Relaxed structures: Sc2S3

Hydrostatic pressure was applied to Sc2S3. The atoms and the lattice relaxed at each pressure.

Sc2S3 (R-3), relaxed in AM05 (VASP):
{"group": "R-3", "cell": {"a": 6.366, "c": 18.185}, "sites": [["S", "18f", 0.0123, 0.3207, 0.0882], ["Sc", "3a", 0, 0, 0], ["Sc", "3b", 0, 0, 0.5], ["Sc", "6c", 0, 0, 0.1806]]}

Sc2S3 (R-3), relaxed in SCAN+rVV10 (VASP):
{"group": "R-3", "cell": {"a": 6.407, "c": 18.177}, "sites": [["S", "18f", 0.012, 0.3209, 0.088], ["Sc", "3a", 0, 0, 0], ["Sc", "3b", 0, 0, 0.5], ["Sc", "6c", 0, 0, 0.1816]]}

Sc2S3 (R-3), at 0.5 GPa, relaxed in r2SCAN (our DFT code):
{"group": "R-3", "cell": {"a": 6.41, "c": 18.203}, "sites": [["S", "18f", 0.0121, 0.3208, 0.0881], ["Sc", "3a", 0, 0, 0], ["Sc", "3b", 0, 0, 0.5], ["Sc", "6c", 0, 0, 0.1815]]}

Sc2S3 (R-3), at 0.5 GPa, relaxed in PBEsol (our DFT code):
{"group": "R-3", "cell": {"a": 6.332, "c": 18.048}, "sites": [["S", "18f", 0.0111, 0.3565, 0.7541], ["Sc", "3a", 0, 0, 0], ["Sc", "3b", 0, 0, 0.5], ["Sc", "6c", 0, 0, 0.1806]]}

Sc2S3 (R-3), at 0.5 GPa, relaxed in AM05 (VASP):
{"group": "R-3", "cell": {"a": 6.351, "c": 18.133}, "sites": [["S", "18f", 0.012, 0.6545, 0.7546], ["Sc", "3a", 0, 0, 0], ["Sc", "3b", 0, 0, 0.5], ["Sc", "6c", 0, 0, 0.1805]]}

Sc2S3 (R-3), at 0.5 GPa, relaxed in SCAN+rVV10 (VASP):
{"group": "R-3", "cell": {"a": 6.393, "c": 18.121}, "sites": [["S", "18f", 0.012, 0.6907, 0.0877], ["Sc", "3a", 0, 0, 0], ["Sc", "3b", 0, 0, 0.5], ["Sc", "6c", 0, 0, 0.1817]]}

Sc2S3 (R-3), at 0.5 GPa, relaxed in r2SCAN+D3(BJ) (our DFT code):
{"group": "R-3", "cell": {"a": 6.373, "c": 18.078}, "sites": [["S", "18f", 0.0111, 0.6548, 0.7541], ["Sc", "3a", 0, 0, 0], ["Sc", "3b", 0, 0, 0.5], ["Sc", "6c", 0, 0, 0.1813]]}

Sc2S3 (R-3), at 1 GPa, relaxed in r2SCAN (our DFT code):
{"group": "R-3", "cell": {"a": 6.395, "c": 18.154}, "sites": [["S", "18f", 0.012, 0.3573, 0.7545], ["Sc", "3a", 0, 0, 0], ["Sc", "3b", 0, 0, 0.5], ["Sc", "6c", 0, 0, 0.1815]]}

Sc2S3 (R-3), at 1 GPa, relaxed in PBEsol (our DFT code):
{"group": "R-3", "cell": {"a": 6.317, "c": 18.0}, "sites": [["S", "18f", 0.0104, 0.6547, 0.7538], ["Sc", "3a", 0, 0, 0], ["Sc", "3b", 0, 0, 0.5], ["Sc", "6c", 0, 0, 0.1805]]}

Sc2S3 (R-3), at 1 GPa, relaxed in AM05 (VASP):
{"group": "R-3", "cell": {"a": 6.335, "c": 18.082}, "sites": [["S", "18f", 0.0114, 0.6546, 0.7543], ["Sc", "3a", 0, 0, 0], ["Sc", "3b", 0, 0, 0.5], ["Sc", "6c", 0, 0, 0.1804]]}

Sc2S3 (R-3), at 1 GPa, relaxed in SCAN+rVV10 (VASP):
{"group": "R-3", "cell": {"a": 6.38, "c": 18.061}, "sites": [["S", "18f", 0.0115, 0.3569, 0.7541], ["Sc", "3a", 0, 0, 0], ["Sc", "3b", 0, 0, 0.5], ["Sc", "6c", 0, 0, 0.1819]]}

Sc2S3 (R-3), at 1 GPa, relaxed in r2SCAN+D3(BJ) (our DFT code):
{"group": "R-3", "cell": {"a": 6.359, "c": 18.031}, "sites": [["S", "18f", 0.0105, 0.6549, 0.7538], ["Sc", "3a", 0, 0, 0], ["Sc", "3b", 0, 0, 0.5], ["Sc", "6c", 0, 0, 0.1812]]}

Sc2S3 (R-3), at 1.5 GPa, relaxed in r2SCAN (our DFT code):
{"group": "R-3", "cell": {"a": 6.381, "c": 18.106}, "sites": [["S", "18f", 0.0114, 0.6547, 0.7542], ["Sc", "3a", 0, 0, 0], ["Sc", "3b", 0, 0, 0.5], ["Sc", "6c", 0, 0, 0.1814]]}

Sc2S3 (R-3), at 1.5 GPa, relaxed in PBEsol (our DFT code):
{"group": "R-3", "cell": {"a": 6.302, "c": 17.953}, "sites": [["S", "18f", 0.0098, 0.6548, 0.7535], ["Sc", "3a", 0, 0, 0], ["Sc", "3b", 0, 0, 0.5], ["Sc", "6c", 0, 0, 0.1803]]}

Sc2S3 (R-3), at 1.5 GPa, relaxed in AM05 (VASP):
{"group": "R-3", "cell": {"a": 6.32, "c": 18.034}, "sites": [["S", "18f", 0.0108, 0.3561, 0.754], ["Sc", "3a", 0, 0, 0], ["Sc", "3b", 0, 0, 0.5], ["Sc", "6c", 0, 0, 0.1803]]}

Sc2S3 (R-3), at 1.5 GPa, relaxed in SCAN+rVV10 (VASP):
{"group": "R-3", "cell": {"a": 6.366, "c": 18.008}, "sites": [["S", "18f", 0.0109, 0.6545, 0.7538], ["Sc", "3a", 0, 0, 0], ["Sc", "3b", 0, 0, 0.5], ["Sc", "6c", 0, 0, 0.182]]}

Sc2S3 (R-3), at 1.5 GPa, relaxed in r2SCAN+D3(BJ) (our DFT code):
{"group": "R-3", "cell": {"a": 6.346, "c": 17.986}, "sites": [["S", "18f", 0.01, 0.355, 0.7536], ["Sc", "3a", 0, 0, 0], ["Sc", "3b", 0, 0, 0.5], ["Sc", "6c", 0, 0, 0.1811]]}

Sc2S3 (R-3), at 2 GPa, relaxed in r2SCAN (our DFT code):
{"group": "R-3", "cell": {"a": 6.368, "c": 18.06}, "sites": [["S", "18f", 0.0109, 0.6548, 0.754], ["Sc", "3a", 0, 0, 0], ["Sc", "3b", 0, 0, 0.5], ["Sc", "6c", 0, 0, 0.1813]]}

Sc2S3 (R-3), at 2 GPa, relaxed in PBEsol (our DFT code):
{"group": "R-3", "cell": {"a": 6.288, "c": 17.908}, "sites": [["S", "18f", 0.0092, 0.3542, 0.7533], ["Sc", "3a", 0, 0, 0], ["Sc", "3b", 0, 0, 0.5], ["Sc", "6c", 0, 0, 0.1801]]}

Sc2S3 (R-3), at 2 GPa, relaxed in AM05 (VASP):
{"group": "R-3", "cell": {"a": 6.305, "c": 17.987}, "sites": [["S", "18f", 0.0102, 0.6548, 0.7537], ["Sc", "3a", 0, 0, 0], ["Sc", "3b", 0, 0, 0.5], ["Sc", "6c", 0, 0, 0.1801]]}

Sc2S3 (R-3), at 2 GPa, relaxed in SCAN+rVV10 (VASP):
{"group": "R-3", "cell": {"a": 6.343, "c": 17.98}, "sites": [["S", "18f", 0.0096, 0.655, 0.7533], ["Sc", "3a", 0, 0, 0], ["Sc", "3b", 0, 0, 0.5], ["Sc", "6c", 0, 0, 0.1809]]}

Sc2S3 (R-3), at 2 GPa, relaxed in r2SCAN+D3(BJ) (our DFT code):
{"group": "R-3", "cell": {"a": 6.332, "c": 17.943}, "sites": [["S", "18f", 0.0095, 0.655, 0.7533], ["Sc", "3a", 0, 0, 0], ["Sc", "3b", 0, 0, 0.5], ["Sc", "6c", 0, 0, 0.181]]}
